Relaxed structures: LaRhSi3

In LaRhSi3, every Rh atom was replaced by Li or Ru. Each began in the structure of LaRhSi3, and the atoms and the lattice relaxed within its symmetry.

LaRhSi3 (I4mm), relaxed in PBE (SIESTA):
{"group": "I4mm", "cell": {"a": 4.298, "c": 9.898}, "sites": [["La", "2a", 0, 0, 0.9988], ["Rh", "2a", 0, 0, 0.3466], ["Si", "2a", 0, 0, 0.5901], ["Si", "4b", 0, 0.5, 0.2373]]}

LaLiSi3 (I4mm), unstable to distortion according to a learned potential, relaxed in r2SCAN (our DFT code):
{"group": "I4mm", "cell": {"a": 4.395, "c": 9.728}, "sites": [["La", "2a", 0, 0, 0.9828], ["Li", "2a", 0, 0, 0.3559], ["Si", "2a", 0, 0, 0.6143], ["Si", "4b", 0, 0.5, 0.2285]]}

LaLiSi3 (I4mm), unstable to distortion according to a learned potential, relaxed in PBE (SIESTA):
{"group": "I4mm", "cell": {"a": 4.421, "c": 9.731}, "sites": [["La", "2a", 0, 0, 0.9834], ["Li", "2a", 0, 0, 0.356], ["Si", "2a", 0, 0, 0.6127], ["Si", "4b", 0, 0.5, 0.2289]]}

LaRuSi3 (I4mm), relaxed in PBEsol (our DFT code):
{"group": "I4mm", "cell": {"a": 4.225, "c": 9.919}, "sites": [["La", "2a", 0, 0, 0.0017], ["Ru", "2a", 0, 0, 0.3458], ["Si", "2a", 0, 0, 0.5829], ["Si", "4b", 0, 0.5, 0.2398]]}

LaRuSi3 (I4mm), relaxed in PBE (SIESTA):
{"group": "I4mm", "cell": {"a": 4.285, "c": 10.013}, "sites": [["La", "2a", 0, 0, 0.0005], ["Ru", "2a", 0, 0, 0.3462], ["Si", "2a", 0, 0, 0.5846], ["Si", "4b", 0, 0.5, 0.2394]]}

LaLiSi3 (I4mm), held on the lattice of LaRhSi3, relaxed in PBEsol (our DFT code):
{"group": "I4mm", "cell": {"a": 4.239, "c": 9.79}, "sites": [["La", "2a", 0, 0, 0.9881], ["Li", "2a", 0, 0, 0.3566], ["Si", "2a", 0, 0, 0.6057], ["Si", "4b", 0, 0.5, 0.2298]]}

LaLiSi3 (I4mm), held on the lattice of LaRhSi3, relaxed in r2SCAN (our DFT code):
{"group": "I4mm", "cell": {"a": 4.272, "c": 9.864}, "sites": [["La", "2a", 0, 0, 0.9867], ["Li", "2a", 0, 0, 0.3567], ["Si", "2a", 0, 0, 0.6092], ["Si", "4b", 0, 0.5, 0.2287]]}

LaLiSi3 (I4mm), held on the lattice of LaRhSi3, relaxed in PBE (SIESTA):
{"group": "I4mm", "cell": {"a": 4.298, "c": 9.898}, "sites": [["La", "2a", 0, 0, 0.9875], ["Li", "2a", 0, 0, 0.3572], ["Si", "2a", 0, 0, 0.6073], ["Si", "4b", 0, 0.5, 0.229]]}
